Relaxed structures: NbO2

In NbO2, every O atom was replaced by S or Se. Each began in the structure of NbO2, and the atoms and the lattice relaxed within its symmetry.

NbO2 (P42/mnm), unstable to distortion according to a learned potential, relaxed in r2SCAN (our DFT code):
{"group": "P4_2/mnm", "cell": {"a": 4.94, "c": 2.895}, "sites": [["Nb", "2a", 0, 0, 0], ["O", "4f", 0.2127, 0.7873, 0.5]]}

NbO2 (P42/mnm), unstable to distortion according to a learned potential, relaxed in HISS (our DFT code):
{"group": "P4_2/mnm", "cell": {"a": 4.919, "c": 2.855}, "sites": [["Nb", "2a", 0, 0, 0], ["O", "4f", 0.2155, 0.7845, 0.5]]}

NbO2 (P42/mnm), unstable to distortion according to a learned potential, relaxed in HSE06 (our DFT code):
{"group": "P4_2/mnm", "cell": {"a": 4.938, "c": 2.856}, "sites": [["Nb", "2a", 0, 0, 0], ["O", "4f", 0.2156, 0.7844, 0.5]]}

NbS2 (P42/mnm), relaxed in r2SCAN (our DFT code):
{"group": "P4_2/mnm", "cell": {"a": 6.039, "c": 3.359}, "sites": [["Nb", "2a", 0, 0, 0], ["S", "4f", 0.2052, 0.7948, 0.5]]}

NbS2 (P42/mnm), relaxed in HISS (our DFT code):
{"group": "P4_2/mnm", "cell": {"a": 6.02, "c": 3.307}, "sites": [["Nb", "2a", 0, 0, 0], ["S", "4f", 0.2049, 0.7951, 0.5]]}

NbS2 (P42/mnm), relaxed in HSE06 (our DFT code):
{"group": "P4_2/mnm", "cell": {"a": 6.036, "c": 3.307}, "sites": [["Nb", "2a", 0, 0, 0], ["S", "4f", 0.2055, 0.7945, 0.5]]}

NbSe2 (P42/mnm), relaxed in r2SCAN (our DFT code):
{"group": "P4_2/mnm", "cell": {"a": 6.356, "c": 3.49}, "sites": [["Nb", "2a", 0, 0, 0], ["Se", "4f", 0.2066, 0.7934, 0.5]]}

NbSe2 (P42/mnm), relaxed in PBEsol (VASP):
{"group": "P4_2/mnm", "cell": {"a": 6.323, "c": 3.408}, "sites": [["Nb", "2a", 0, 0, 0], ["Se", "4f", 0.2093, 0.7907, 0.5]]}

NbSe2 (P42/mnm), relaxed in HISS (our DFT code):
{"group": "P4_2/mnm", "cell": {"a": 6.329, "c": 3.437}, "sites": [["Nb", "2a", 0, 0, 0], ["Se", "4f", 0.206, 0.794, 0.5]]}

NbSe2 (P42/mnm), relaxed in HSE06 (our DFT code):
{"group": "P4_2/mnm", "cell": {"a": 6.346, "c": 3.436}, "sites": [["Nb", "2a", 0, 0, 0], ["Se", "4f", 0.207, 0.793, 0.5]]}
